Relaxed structures: MgTiN2

In MgTiN2, every Ti atom was replaced by Ge, Mo or Sn. Each began in the structure of MgTiN2, and the atoms and the lattice relaxed within its symmetry.

MgTiN2 (R-3m), relaxed in r2SCAN (our DFT code):
{"group": "R-3m", "cell": {"a": 3.01, "c": 14.938}, "sites": [["Mg", "3a", 0, 0, 0], ["N", "6c", 0, 0, 0.2431], ["Ti", "3b", 0, 0, 0.5]]}

MgTiN2 (R-3m), relaxed in PBEsol (our DFT code):
{"group": "R-3m", "cell": {"a": 2.999, "c": 14.902}, "sites": [["Mg", "3a", 0, 0, 0], ["N", "6c", 0, 0, 0.2429], ["Ti", "3b", 0, 0, 0.5]]}

MgTiN2 (R-3m), relaxed in r2SCAN+D3(BJ) (our DFT code):
{"group": "R-3m", "cell": {"a": 2.997, "c": 14.859}, "sites": [["Mg", "3a", 0, 0, 0], ["N", "6c", 0, 0, 0.2434], ["Ti", "3b", 0, 0, 0.5]]}

MgTiN2 (R-3m), relaxed in B1WC (VASP):
{"group": "R-3m", "cell": {"a": 2.987, "c": 14.846}, "sites": [["Mg", "3a", 0, 0, 0], ["N", "6c", 0, 0, 0.2428], ["Ti", "3b", 0, 0, 0.5]]}

MgGeN2 (R-3m), relaxed in r2SCAN (our DFT code):
{"group": "R-3m", "cell": {"a": 2.96, "c": 14.881}, "sites": [["Ge", "3b", 0, 0, 0.5], ["Mg", "3a", 0, 0, 0], ["N", "6c", 0, 0, 0.241]]}

MgGeN2 (R-3m), relaxed in r2SCAN+D3(BJ) (our DFT code):
{"group": "R-3m", "cell": {"a": 2.948, "c": 14.807}, "sites": [["Ge", "3b", 0, 0, 0.5], ["Mg", "3a", 0, 0, 0], ["N", "6c", 0, 0, 0.2412]]}

MgMoN2 (R-3m), unstable to distortion according to a learned potential, relaxed in PBEsol (our DFT code):
{"group": "R-3m", "cell": {"a": 2.938, "c": 15.608}, "sites": [["Mg", "3a", 0, 0, 0], ["Mo", "3b", 0, 0, 0.5], ["N", "6c", 0, 0, 0.2484]]}

MgMoN2 (R-3m), unstable to distortion according to a learned potential, relaxed in r2SCAN+D3(BJ) (our DFT code):
{"group": "R-3m", "cell": {"a": 2.946, "c": 15.511}, "sites": [["Mg", "3a", 0, 0, 0], ["Mo", "3b", 0, 0, 0.5], ["N", "6c", 0, 0, 0.2488]]}

MgMoN2 (R-3m), unstable to distortion according to a learned potential, relaxed in HSE06 (our DFT code):
{"group": "R-3m", "cell": {"a": 2.941, "c": 15.523}, "sites": [["Mg", "3a", 0, 0, 0], ["Mo", "3b", 0, 0, 0.5], ["N", "6c", 0, 0, 0.248]]}

MgSnN2 (R-3m), relaxed in r2SCAN (our DFT code):
{"group": "R-3m", "cell": {"a": 3.167, "c": 15.481}, "sites": [["Mg", "3a", 0, 0, 0], ["N", "6c", 0, 0, 0.2468], ["Sn", "3b", 0, 0, 0.5]]}

MgSnN2 (R-3m), relaxed in r2SCAN+D3(BJ) (our DFT code):
{"group": "R-3m", "cell": {"a": 3.154, "c": 15.402}, "sites": [["Mg", "3a", 0, 0, 0], ["N", "6c", 0, 0, 0.2471], ["Sn", "3b", 0, 0, 0.5]]}

MgSnN2 (R-3m), relaxed in B1WC (VASP):
{"group": "R-3m", "cell": {"a": 3.149, "c": 15.398}, "sites": [["Mg", "3a", 0, 0, 0], ["N", "6c", 0, 0, 0.2467], ["Sn", "3b", 0, 0, 0.5]]}

MgSnN2 (R-3m), relaxed in HSE06 (our DFT code):
{"group": "R-3m", "cell": {"a": 3.157, "c": 15.441}, "sites": [["Mg", "3a", 0, 0, 0], ["N", "6c", 0, 0, 0.2463], ["Sn", "3b", 0, 0, 0.5]]}

MgMoN2 (R-3m), held on the lattice of MgTiN2, relaxed in r2SCAN (our DFT code):
{"group": "R-3m", "cell": {"a": 3.01, "c": 14.938}, "sites": [["Mg", "3a", 0, 0, 0], ["Mo", "3b", 0, 0, 0.5], ["N", "6c", 0, 0, 0.2487]]}

MgMoN2 (R-3m), held on the lattice of MgTiN2, relaxed in PBEsol (our DFT code):
{"group": "R-3m", "cell": {"a": 2.999, "c": 14.902}, "sites": [["Mg", "3a", 0, 0, 0], ["Mo", "3b", 0, 0, 0.5], ["N", "6c", 0, 0, 0.2486]]}

MgMoN2 (R-3m), held on the lattice of MgTiN2, relaxed in r2SCAN+D3(BJ) (our DFT code):
{"group": "R-3m", "cell": {"a": 2.997, "c": 14.859}, "sites": [["Mg", "3a", 0, 0, 0], ["Mo", "3b", 0, 0, 0.5], ["N", "6c", 0, 0, 0.249]]}

MgMoN2 (R-3m), held on the lattice of MgTiN2, relaxed in HSE06 (our DFT code):
{"group": "R-3m", "cell": {"a": 2.999, "c": 14.908}, "sites": [["Mg", "3a", 0, 0, 0], ["Mo", "3b", 0, 0, 0.5], ["N", "6c", 0, 0, 0.248]]}
